Relaxed structures: Ge4SnSSe4

A uniaxial stress strained Ge4SnSSe4 along [1-100]. Positive strain is tensile. Indices refer to the conventional cell of the ordered crystal (R3m). The atoms and the rest of the lattice relaxed, so that the only stress is the imposed one.

Ge4SnSSe4 (R3m), +0.75% uniaxial strain along [1-100], relaxed in r2SCAN:
{"group": "Cm", "cell": {"a": 6.868, "b": 3.927, "c": 18.069, "beta": 96.92}, "sites": [["Ge", "2a", 0.0939, 0.5, 0.7838], ["Ge", "2a", 0.1948, 0, 0.5871], ["Ge", "2a", 0.296, 0.5, 0.3906], ["Ge", "2a", 0.3974, 0, 0.1945], ["S", "2a", 0.3015, 0, 0.9026], ["Se", "2a", 0.0051, 0.5, 0.5132], ["Se", "2a", 0.1063, 0, 0.3168], ["Se", "2a", 0.2076, 0.5, 0.1206], ["Se", "2a", 0.404, 0.5, 0.7097], ["Sn", "2a", 0.4933, 0.5, 0.9812]]}

Ge4SnSSe4 (R3m), +0.75% uniaxial strain along [1-100], relaxed in PBEsol:
{"group": "Cm", "cell": {"a": 6.875, "b": 3.932, "c": 16.665, "beta": 97.59}, "sites": [["Ge", "2a", 0.0957, 0.5, 0.7904], ["Ge", "2a", 0.1963, 0, 0.5931], ["Ge", "2a", 0.2972, 0.5, 0.3959], ["Ge", "2a", 0.3987, 0, 0.1989], ["S", "2a", 0.2999, 0, 0.8961], ["Se", "2a", 0.0037, 0.5, 0.5082], ["Se", "2a", 0.1047, 0, 0.3111], ["Se", "2a", 0.2059, 0.5, 0.1141], ["Se", "2a", 0.4029, 0.5, 0.7057], ["Sn", "2a", 0.495, 0.5, 0.9865]]}

Ge4SnSSe4 (R3m), +0.75% uniaxial strain along [1-100], relaxed in HSE06:
{"group": "Cm", "cell": {"a": 6.883, "b": 3.936, "c": 17.69, "beta": 97.12}, "sites": [["Ge", "2a", 0.0944, 0.5, 0.7852], ["Ge", "2a", 0.1952, 0, 0.5883], ["Ge", "2a", 0.2963, 0.5, 0.3916], ["Ge", "2a", 0.3978, 0, 0.1954], ["S", "2a", 0.3011, 0, 0.9014], ["Se", "2a", 0.0047, 0.5, 0.5121], ["Se", "2a", 0.1059, 0, 0.3155], ["Se", "2a", 0.2074, 0.5, 0.1193], ["Se", "2a", 0.4036, 0.5, 0.7089], ["Sn", "2a", 0.4936, 0.5, 0.9823]]}

Ge4SnSSe4 (R3m), +1.5% uniaxial strain along [1-100], relaxed in r2SCAN:
{"group": "Cm", "cell": {"a": 6.919, "b": 3.918, "c": 17.968, "beta": 96.62}, "sites": [["Ge", "2a", 0.0932, 0.5, 0.784], ["Ge", "2a", 0.1936, 0, 0.5872], ["Ge", "2a", 0.2947, 0.5, 0.3906], ["Ge", "2a", 0.3965, 0, 0.1944], ["S", "2a", 0.3025, 0, 0.9026], ["Se", "2a", 0.006, 0.5, 0.5131], ["Se", "2a", 0.1071, 0, 0.3166], ["Se", "2a", 0.2086, 0.5, 0.1203], ["Se", "2a", 0.405, 0.5, 0.7098], ["Sn", "2a", 0.4928, 0.5, 0.9814]]}

Ge4SnSSe4 (R3m), +1.5% uniaxial strain along [1-100], relaxed in PBEsol:
{"group": "Cm", "cell": {"a": 6.927, "b": 3.924, "c": 16.593, "beta": 97.19}, "sites": [["Ge", "2a", 0.0924, 0.5, 0.7908], ["Ge", "2a", 0.1918, 0, 0.5934], ["Ge", "2a", 0.2927, 0.5, 0.3961], ["Ge", "2a", 0.3958, 0, 0.1991], ["S", "2a", 0.3042, 0, 0.8959], ["Se", "2a", 0.0064, 0.5, 0.508], ["Se", "2a", 0.1072, 0, 0.3108], ["Se", "2a", 0.2089, 0.5, 0.1138], ["Se", "2a", 0.406, 0.5, 0.7055], ["Sn", "2a", 0.4946, 0.5, 0.9867]]}

Ge4SnSSe4 (R3m), +1.5% uniaxial strain along [1-100], relaxed in HSE06:
{"group": "Cm", "cell": {"a": 6.935, "b": 3.926, "c": 17.617, "beta": 96.82}, "sites": [["Ge", "2a", 0.0931, 0.5, 0.7854], ["Ge", "2a", 0.1937, 0, 0.5883], ["Ge", "2a", 0.2948, 0.5, 0.3916], ["Ge", "2a", 0.397, 0, 0.1954], ["S", "2a", 0.3024, 0, 0.9014], ["Se", "2a", 0.0058, 0.5, 0.512], ["Se", "2a", 0.1069, 0, 0.3154], ["Se", "2a", 0.2087, 0.5, 0.1191], ["Se", "2a", 0.4047, 0.5, 0.7089], ["Sn", "2a", 0.493, 0.5, 0.9824]]}

Ge4SnSSe4 (R3m), +2.25% uniaxial strain along [1-100], relaxed in r2SCAN:
{"group": "Cm", "cell": {"a": 6.97, "b": 3.907, "c": 17.883, "beta": 96.23}, "sites": [["Ge", "2a", 0.0924, 0.5, 0.7842], ["Ge", "2a", 0.192, 0, 0.5873], ["Ge", "2a", 0.2922, 0.5, 0.3907], ["Ge", "2a", 0.3943, 0, 0.1944], ["S", "2a", 0.3047, 0, 0.9026], ["Se", "2a", 0.0075, 0.5, 0.5129], ["Se", "2a", 0.1078, 0, 0.3164], ["Se", "2a", 0.2093, 0.5, 0.1201], ["Se", "2a", 0.4069, 0.5, 0.7098], ["Sn", "2a", 0.493, 0.5, 0.9816]]}

Ge4SnSSe4 (R3m), +2.25% uniaxial strain along [1-100], relaxed in PBEsol:
{"group": "Cm", "cell": {"a": 6.978, "b": 3.937, "c": 16.345, "beta": 97.06}, "sites": [["Ge", "2a", 0.08, 0.5, 0.7942], ["Ge", "2a", 0.1803, 0, 0.5968], ["Ge", "2a", 0.2823, 0.5, 0.3994], ["Ge", "2a", 0.3877, 0, 0.2024], ["S", "2a", 0.3159, 0, 0.8925], ["Se", "2a", 0.0139, 0.5, 0.5046], ["Se", "2a", 0.1159, 0, 0.3073], ["Se", "2a", 0.2184, 0.5, 0.1104], ["Se", "2a", 0.413, 0.5, 0.7023], ["Sn", "2a", 0.4926, 0.5, 0.9901]]}

Ge4SnSSe4 (R3m), +2.25% uniaxial strain along [1-100], relaxed in r2SCAN+rVV10:
{"group": "Cm", "cell": {"a": 6.969, "b": 3.904, "c": 17.309, "beta": 96.41}, "sites": [["Ge", "2a", 0.0916, 0.5, 0.7864], ["Ge", "2a", 0.1907, 0, 0.5892], ["Ge", "2a", 0.291, 0.5, 0.3922], ["Ge", "2a", 0.3939, 0, 0.1957], ["S", "2a", 0.3058, 0, 0.9009], ["Se", "2a", 0.0078, 0.5, 0.5113], ["Se", "2a", 0.1082, 0, 0.3144], ["Se", "2a", 0.21, 0.5, 0.1177], ["Se", "2a", 0.4075, 0.5, 0.7085], ["Sn", "2a", 0.4936, 0.5, 0.9836]]}

Ge4SnSSe4 (R3m), +2.25% uniaxial strain along [1-100], relaxed in HSE06:
{"group": "Cm", "cell": {"a": 6.986, "b": 3.913, "c": 17.569, "beta": 96.36}, "sites": [["Ge", "2a", 0.0918, 0.5, 0.7855], ["Ge", "2a", 0.1918, 0, 0.5884], ["Ge", "2a", 0.2917, 0.5, 0.3917], ["Ge", "2a", 0.3939, 0, 0.1953], ["S", "2a", 0.3051, 0, 0.9015], ["Se", "2a", 0.008, 0.5, 0.5119], ["Se", "2a", 0.1082, 0, 0.3152], ["Se", "2a", 0.2094, 0.5, 0.1189], ["Se", "2a", 0.4071, 0.5, 0.709], ["Sn", "2a", 0.493, 0.5, 0.9826]]}

Ge4SnSSe4 (R3m), +2.25% uniaxial strain along [1-100], other dimensions held, relaxed in r2SCAN:
{"group": "Cm", "cell": {"a": 6.97, "b": 3.936, "c": 18.176, "beta": 97.34}, "sites": [["Ge", "2a", 0.0951, 0.5, 0.7833], ["Ge", "2a", 0.1957, 0, 0.5864], ["Ge", "2a", 0.2964, 0.5, 0.39], ["Ge", "2a", 0.3973, 0, 0.1938], ["S", "2a", 0.3006, 0, 0.9035], ["Se", "2a", 0.005, 0.5, 0.5137], ["Se", "2a", 0.1058, 0, 0.3172], ["Se", "2a", 0.2066, 0.5, 0.121], ["Se", "2a", 0.404, 0.5, 0.7103], ["Sn", "2a", 0.4935, 0.5, 0.9808]]}

Ge4SnSSe4 (R3m), +2.25% uniaxial strain along [1-100], other dimensions held, relaxed in PBEsol:
{"group": "Cm", "cell": {"a": 6.978, "b": 3.94, "c": 16.729, "beta": 97.99}, "sites": [["Ge", "2a", 0.098, 0.5, 0.7899], ["Ge", "2a", 0.1989, 0, 0.5924], ["Ge", "2a", 0.2995, 0.5, 0.3952], ["Ge", "2a", 0.4001, 0, 0.1982], ["S", "2a", 0.2971, 0, 0.8971], ["Se", "2a", 0.0025, 0.5, 0.5088], ["Se", "2a", 0.1035, 0, 0.3116], ["Se", "2a", 0.2043, 0.5, 0.1146], ["Se", "2a", 0.4014, 0.5, 0.7063], ["Sn", "2a", 0.4947, 0.5, 0.9859]]}

Ge4SnSSe4 (R3m), +2.25% uniaxial strain along [1-100], other dimensions held, relaxed in HSE06:
{"group": "Cm", "cell": {"a": 6.986, "b": 3.945, "c": 17.781, "beta": 97.53}, "sites": [["Ge", "2a", 0.0959, 0.5, 0.7847], ["Ge", "2a", 0.1956, 0, 0.5877], ["Ge", "2a", 0.2956, 0.5, 0.3911], ["Ge", "2a", 0.3969, 0, 0.1948], ["S", "2a", 0.301, 0, 0.9022], ["Se", "2a", 0.0048, 0.5, 0.5126], ["Se", "2a", 0.1055, 0, 0.316], ["Se", "2a", 0.2066, 0.5, 0.1197], ["Se", "2a", 0.4042, 0.5, 0.7094], ["Sn", "2a", 0.4939, 0.5, 0.9818]]}
